Relaxed structures: C10F8

Hydrostatic pressure was applied to C10F8. The atoms and the lattice relaxed at each pressure.

C10F8 (P21/c), at 0.5 GPa, relaxed in r2SCAN+D3(BJ) (our DFT code):
{"group": "P2_1/c", "cell": {"a": 8.723, "b": 6.096, "c": 8.55, "beta": 114.06}, "sites": [["C", "4e", 0.029, 0.606, 0.4875], ["C", "4e", 0.0831, 0.2418, 0.1415], ["C", "4e", 0.1956, 0.6662, 0.5915], ["C", "4e", 0.2427, 0.1756, 0.2438], ["C", "4e", 0.2995, 0.5311, 0.7187], ["F", "4e", 0.0337, 0.061, 0.6709], ["F", "4e", 0.2577, 0.6427, 0.0682], ["F", "4e", 0.3436, 0.1954, 0.8683], ["F", "4e", 0.4538, 0.5945, 0.8186]]}

C10F8 (P21/c), at 0.5 GPa, relaxed in rVV10 (our DFT code):
{"group": "P2_1/c", "cell": {"a": 9.056, "b": 6.015, "c": 8.548, "beta": 116.32}, "sites": [["C", "4e", 0.0275, 0.6071, 0.485], ["C", "4e", 0.0884, 0.2449, 0.1459], ["C", "4e", 0.1948, 0.6662, 0.5863], ["C", "4e", 0.2489, 0.1794, 0.2461], ["C", "4e", 0.3027, 0.5292, 0.7159], ["F", "4e", 0.0424, 0.053, 0.6796], ["F", "4e", 0.2541, 0.6394, 0.057], ["F", "4e", 0.3541, 0.1874, 0.8733], ["F", "4e", 0.4593, 0.5926, 0.8137]]}

C10F8 (P21/c), at 0.5 GPa, relaxed in HSE06+D3 (VASP):
{"group": "P2_1/c", "cell": {"a": 9.232, "b": 6.024, "c": 8.7, "beta": 117.7}, "sites": [["C", "4e", 0.0269, 0.1045, 0.0424], ["C", "4e", 0.0887, 0.7421, 0.4422], ["C", "4e", 0.1931, 0.1615, 0.1082], ["C", "4e", 0.248, 0.6797, 0.5036], ["C", "4e", 0.3009, 0.025, 0.0878], ["F", "4e", 0.0441, 0.5607, 0.8633], ["F", "4e", 0.2501, 0.1482, 0.6941], ["F", "4e", 0.3536, 0.6886, 0.9837], ["F", "4e", 0.4563, 0.0836, 0.1477]]}

C10F8 (P21/c), at 1 GPa, relaxed in r2SCAN+D3(BJ) (our DFT code):
{"group": "P2_1/c", "cell": {"a": 8.606, "b": 6.068, "c": 8.41, "beta": 113.4}, "sites": [["C", "4e", 0.0291, 0.6067, 0.4875], ["C", "4e", 0.0838, 0.2435, 0.1418], ["C", "4e", 0.1968, 0.6672, 0.5918], ["C", "4e", 0.2442, 0.1768, 0.245], ["C", "4e", 0.3012, 0.5316, 0.72], ["F", "4e", 0.0339, 0.058, 0.671], ["F", "4e", 0.2597, 0.6408, 0.0678], ["F", "4e", 0.3453, 0.1933, 0.8704], ["F", "4e", 0.456, 0.5964, 0.8208]]}

C10F8 (P21/c), at 1 GPa, relaxed in rVV10 (our DFT code):
{"group": "P2_1/c", "cell": {"a": 9.025, "b": 5.987, "c": 8.39, "beta": 116.29}, "sites": [["C", "4e", 0.0276, 0.6077, 0.4853], ["C", "4e", 0.089, 0.2477, 0.1462], ["C", "4e", 0.1958, 0.6655, 0.587], ["C", "4e", 0.2503, 0.1834, 0.2473], ["C", "4e", 0.3044, 0.5265, 0.7173], ["F", "4e", 0.0425, 0.0492, 0.6796], ["F", "4e", 0.2555, 0.6394, 0.0574], ["F", "4e", 0.356, 0.181, 0.8753], ["F", "4e", 0.4618, 0.5893, 0.8158]]}

C10F8 (P21/c), at 1 GPa, relaxed in HSE06+D3 (VASP):
{"group": "P2_1/c", "cell": {"a": 8.884, "b": 6.054, "c": 8.57, "beta": 115.5}, "sites": [["C", "4e", 0.0284, 0.605, 0.486], ["C", "4e", 0.0853, 0.2412, 0.1441], ["C", "4e", 0.1955, 0.6642, 0.5882], ["C", "4e", 0.245, 0.1763, 0.2447], ["C", "4e", 0.3008, 0.5296, 0.7164], ["F", "4e", 0.0373, 0.0611, 0.6757], ["F", "4e", 0.2561, 0.6451, 0.0614], ["F", "4e", 0.3477, 0.1938, 0.8705], ["F", "4e", 0.4562, 0.5919, 0.8147]]}

C10F8 (P21/c), at 1.5 GPa, relaxed in r2SCAN+D3(BJ) (our DFT code):
{"group": "P2_1/c", "cell": {"a": 8.503, "b": 6.042, "c": 8.312, "beta": 112.82}, "sites": [["C", "4e", 0.0293, 0.6073, 0.4877], ["C", "4e", 0.084, 0.2449, 0.1418], ["C", "4e", 0.1978, 0.668, 0.5923], ["C", "4e", 0.2451, 0.1778, 0.2459], ["C", "4e", 0.3024, 0.532, 0.7212], ["F", "4e", 0.0336, 0.0555, 0.6708], ["F", "4e", 0.2616, 0.6391, 0.0679], ["F", "4e", 0.3461, 0.1914, 0.8719], ["F", "4e", 0.4575, 0.5982, 0.823]]}

C10F8 (P21/c), at 1.5 GPa, relaxed in rVV10 (our DFT code):
{"group": "P2_1/c", "cell": {"a": 8.983, "b": 5.971, "c": 8.26, "beta": 116.15}, "sites": [["C", "4e", 0.0277, 0.6081, 0.4855], ["C", "4e", 0.0895, 0.2496, 0.1463], ["C", "4e", 0.1965, 0.6652, 0.5877], ["C", "4e", 0.2515, 0.1859, 0.2483], ["C", "4e", 0.3057, 0.5249, 0.7186], ["F", "4e", 0.0427, 0.0465, 0.6794], ["F", "4e", 0.2566, 0.6393, 0.0575], ["F", "4e", 0.3574, 0.1767, 0.8768], ["F", "4e", 0.4637, 0.5875, 0.8175]]}
